SrCa3Ag4 (P4/mmm)

This crystal was built from SrCa3Pd4 (P4/mmm) by replacing Pd by Ag.

Method
The geometry is from r2SCAN (VASP, 450 eV cutoff) under symmetry constraints. Single-point runs followed with the hybrid HSE06 (VASP). Values from PBEsol (VASP) and the machine-learned potential MACE-MPA-0 follow a separate relaxation.

Computing times, on virtual CPUs of a shared Intel Xeon server
Method | k-points | One run
r2SCAN (VASP) | 8×8×5 | not given
r2SCAN (GPAW) | 8×8×5 | 5.3 min on 8 CPUs
PBEsol (VASP) | 8×8×5 | not given
HSE06 (VASP) | 6×6×4 | not given
MACE-MPA-0 | n/a | under 1 s on 1 CPU
One run is the wall time to compute the 8-atom cell from scratch, at fixed geometry with those k-points, plus any analysis of its bands, orbitals and charges, which differs between methods. HSE06 (VASP) takes its exact exchange from every second k-point along each axis.

HSE06 tends to make a metal's bands too wide and its moments too large, so a GGA is often nearer to measurement. The density of states is a broadened average over interpolated bands, and can be 20% or more from the value at the Fermi level itself.

Structure
The crystal is tetragonal (P4/mmm). Its primitive cell in POSCAR format:
SrCa3Ag4
1.0
5.3101 0 0
0 5.3101 0
0 0 7.4449
Ca Sr Ag
3 1 4
Direct
0 0 0.5
0.5 0.5 0
0.5 0.5 0.5
0 0 0
0 0.5 0.2661
0 0.5 0.7339
0.5 0 0.2661
0.5 0 0.7339

Properties
Method | Formation energy (eV/atom) | Volume per atom (Å³) | Bulk modulus (GPa) | Density of states within 0.4 eV of E_F (states/eV per atom)
r2SCAN | −0.262 | 26.24 | n/a | 0.65
HSE06 | n/a | n/a | n/a | 0.52
PBEsol | −0.262 | 25.22 | n/a | 0.66
MACE-MPA-0 | −0.314 | 27.16 | 29 | n/a

It has no band gap in r2SCAN, and the states at the Fermi level are mainly Ag p and Ca d. It has none in HSE06 either.

Stability
At 0 K, MACE-MPA-0 finds no imaginary vibration in a supercell of 64 atoms.